Cd3Hg3Zn2Se8 (Cmm2)

The starting structure is that of Cd3ZnSe4 (P-43m), with half of the Cd replaced by Hg in one ordered arrangement.

Method
PBEsol: plane-wave DFT (our DFT code), gave the structure
HSE06: hybrid DFT (VASP), at the PBEsol geometry
PET-OMat-S: machine-learned potential, relaxed for itself
r2SCAN: meta-GGA DFT (our DFT code), relaxed for itself

Computing times, on virtual CPUs of a shared Intel Xeon (Granite Rapids) server
Method | k-points | One run
PBEsol (our DFT code) | 4×4×2 | 3.5 min on 1 CPU
r2SCAN (our DFT code) | 4×4×2 | 60 s on 2 CPUs
HSE06 (VASP) | 2×2×1 | not given
PET-OMat-S | n/a | under 1 s on 1 CPU
One run is the wall time to compute the 16-atom cell from scratch, at fixed geometry with those k-points, plus any analysis of its bands, orbitals and charges, which differs between methods.

Spin-orbit coupling is left out of the properties listed below, though the crystal holds Hg.

Structure
The crystal is orthorhombic, Cmm2 (No. 35), with a = 8.466 Å, b = 8.467 Å, c = 11.969 Å. Its sites are Zn 2a (0, 0, 0.9991), 2a (0, 0, 0.5016); Se 4d (0.238, 0, 0.6193), 4e (0, 0.236, 0.8795), 4d (0.237, 0, 0.1180), 4e (0, 0.238, 0.3834); Cd 4c (1/4, 1/4, 0.7495), 2b (0, 1/2, 0.5006); Hg 2b (0, 1/2, 0.9984), 4c (1/4, 1/4, 0.2506). Zn has 4 Se at 2.46 Å; Cd has 4 Se at 2.63 Å; Hg has 4 Se at 2.65 Å.

Properties
Property | Method and value
Band gap (eV) | PBEsol gives 0.02, HSE06 gives 1.08, r2SCAN gives 0.48
Formation energy (eV/atom) | PBEsol gives −0.447, PET-OMat-S gives −0.473
Volume per atom (Å³) | PBEsol gives 26.81, PET-OMat-S gives 28.55, r2SCAN gives 27.43
Bulk modulus (GPa) | PET-OMat-S gives 45
Shear modulus (GPa) | PET-OMat-S gives 17
Debye temperature from elasticity (K) | PET-OMat-S gives 182

The PBEsol gap is so narrow that the bands may be crossed or inverted.

Stability
At 0 K, PBEsol finds no imaginary vibration at the zone centre.